Relaxed structures: NiTe2

Films of NiTe2 with (10-10) faces were cut to different thicknesses. Each has the bulk's composition, and bare surfaces. The in-plane lattice was held at the bulk's, and all atoms relaxed.

NiTe2 (P-3m1), relaxed in PBE (Quantum ESPRESSO):
{"group": "P-3m1", "cell": {"a": 3.903, "c": 5.285}, "sites": [["Ni", "1a", 0, 0, 0], ["Te", "2d", "1/3", "2/3", 0.2495]]}

The (10-10) surface of NiTe2 (P-3m1), 6.6 Å film, relaxed in PBE (Quantum ESPRESSO):
6
Lattice="3.9048 0 0 0 5.2942 0 0 0 18.5375" pbc="T T F"
Te 0 1.303 6.623
Ni 1.952 0.083 7.715
Te 0 3.915 8.419
Te 1.952 1.379 10.118
Ni 0 5.211 10.823
Te 1.952 3.992 11.915

The (10-10) surface of NiTe2 (P-3m1), 10.0 Å film, relaxed in PBE (Quantum ESPRESSO):
9
Lattice="3.9048 0 0 0 5.2942 0 0 0 21.8599" pbc="T T F"
Te 0 1.516 6.526
Ni 1.952 0.251 7.588
Te 0 4.039 8.254
Te 1.952 1.322 9.979
Ni 0 0 10.93
Te 1.952 3.973 11.881
Te 0 1.255 13.606
Ni 1.952 5.043 14.272
Te 0 3.778 15.334

The (10-10) surface of NiTe2 (P-3m1), 13.3 Å film, relaxed in PBE (Quantum ESPRESSO):
12
Lattice="3.9048 0 0 0 5.2942 0 0 0 25.1824" pbc="T T F"
Te 0 1.513 6.539
Ni 1.952 0.284 7.602
Te 0 4.107 8.38
Te 1.952 1.43 9.914
Ni 0 0.097 10.906
Te 1.952 4.015 11.884
Te 0 1.279 13.298
Ni 1.952 5.198 14.276
Te 0 3.864 15.268
Te 1.952 1.187 16.802
Ni 0 5.01 17.58
Te 1.952 3.781 18.643

The (10-10) surface of NiTe2 (P-3m1), 16.6 Å film, relaxed in PBE (Quantum ESPRESSO):
15
Lattice="3.9048 0 0 0 5.2942 0 0 0 28.5049" pbc="T T F"
Te 0 1.572 6.509
Ni 1.952 0.34 7.575
Te 0 4.16 8.351
Te 1.952 1.478 9.891
Ni 0 0.151 10.872
Te 1.952 4.082 11.887
Te 0 1.371 13.224
Ni 1.952 0 14.252
Te 0 3.923 15.28
Te 1.952 1.212 16.618
Ni 0 5.143 17.633
Te 1.952 3.816 18.614
Te 0 1.134 20.154
Ni 1.952 4.954 20.93
Te 0 3.722 21.996
